Computed properties of NaPt3Al (P6/mmm)

NaPt3Al was modelled from NaPt3B (P6/mmm) by replacing B by Al.

Method
We optimised the atoms and lattice with plane-wave r2SCAN in VASP, keeping the symmetry. For comparison we relaxed it with PBE (VASP), the machine-learned potential SevenNet-0 and LAK (VASP).

Computing times, on virtual CPUs of a shared server
Method | k-points | One run
r2SCAN (VASP) | 7×7×6 | not given
r2SCAN (GPAW) | 7×7×6 | 2.3 min on 8 CPUs
PBE (VASP) | 7×7×6 | not given
LAK (VASP) | 7×7×6 | not given
SevenNet-0 | n/a | under 1 s on 1 CPU
One run is the wall time to compute the 10-atom cell from scratch, at fixed geometry with those k-points, plus any analysis of its bands, orbitals and charges, which differs between methods.

A machine-learned potential finds that this structure, once disturbed, distorts and gains at least 5 meV per atom. The density of states is a broadened average over interpolated bands, and can be 20% or more from the value at the Fermi level itself.

Properties
Property | Method and value
Formation energy (eV/atom) | r2SCAN gives −0.660, PBE gives −0.576, SevenNet-0 gives −0.625
Volume per atom (Å³) | r2SCAN gives 17.10, PBE gives 17.54, SevenNet-0 gives 17.51, LAK gives 17.88
Density of states at E_F (states/eV per atom) | r2SCAN gives 0.32, PBE gives 0.35, LAK gives 0.29

It has no band gap in r2SCAN, and the states at the Fermi level are mainly Pt d.

Stability
At 0 K, SevenNet-0 finds almost no stiffness against one strain.

Structure
data_NaPt3Al
_symmetry_space_group_name_H-M 'P6/mmm'
_symmetry_Int_Tables_number 191
_cell_length_a 5.459
_cell_length_b 5.459
_cell_length_c 6.627
_cell_angle_alpha 90
_cell_angle_beta 90
_cell_angle_gamma 120
loop_
_atom_site_label
_atom_site_fract_x
_atom_site_fract_y
_atom_site_fract_z
Al1 0.3333 0.6667 0.5
Na1 0 0 0.5
Na2 0 0 0
Pt1 0 0.5 0.2116